Relaxed structures: VSe2

In VSe2, one Se atom in 18 was replaced by Br, Sb or I. All runs used one cell of 27 atoms, in which the atoms and the lattice relaxed.

Br substituting for Se in VSe2 (P-3m1), 1 in 18, spin-polarized, relaxed in rVV10:
{"group": "R3m", "cell": {"a": 10.23, "c": 18.636}, "sites": [["Br", "3a", 0, 0, 0.7021], ["Se", "3a", 0, 0, 0.0266], ["Se", "3a", 0, 0, 0.3584], ["Se", "9b", 0.1078, 0.2156, 0.5341], ["Se", "9b", 0.1092, 0.2184, 0.8562], ["Se", "9b", 0.1102, 0.5551, 0.8622], ["Se", "18c", 0.0044, 0.3343, 0.0255], ["V", "9b", 0.203, 0.406, 0.444], ["V", "9b", 0.2157, 0.1078, 0.4443], ["V", "9b", 0.2196, 0.1098, 0.1125]]}

Sb substituting for Se in VSe2 (P-3m1), 1 in 18, spin-polarized, relaxed in rVV10:
{"group": "R3m", "cell": {"a": 10.257, "c": 18.588}, "sites": [["Sb", "3a", 0, 0, 0.681], ["Se", "3a", 0, 0, 0.0231], ["Se", "3a", 0, 0, 0.3606], ["Se", "9b", 0.1085, 0.217, 0.5307], ["Se", "9b", 0.1099, 0.5549, 0.8644], ["Se", "9b", 0.1106, 0.2212, 0.8584], ["Se", "18c", 0.0018, 0.3339, 0.6937], ["V", "9b", 0.2082, 0.1041, 0.1127], ["V", "9b", 0.2131, 0.4263, 0.4477], ["V", "9b", 0.2222, 0.1111, 0.4438]]}

I substituting for Se in VSe2 (P-3m1), 1 in 18, spin-polarized, relaxed in rVV10:
{"group": "R3m", "cell": {"a": 10.294, "c": 18.792}, "sites": [["I", "3a", 0, 0, 0.0275], ["Se", "3a", 0, 0, 0.3607], ["Se", "3a", 0, 0, 0.6933], ["Se", "9b", 0.108, 0.216, 0.8671], ["Se", "9b", 0.1091, 0.2181, 0.1867], ["Se", "9b", 0.1096, 0.5548, 0.1961], ["Se", "18c", 0.007, 0.3337, 0.3603], ["V", "9b", 0.2009, 0.4019, 0.7763], ["V", "9b", 0.2139, 0.107, 0.7787], ["V", "9b", 0.2146, 0.1073, 0.4473]]}
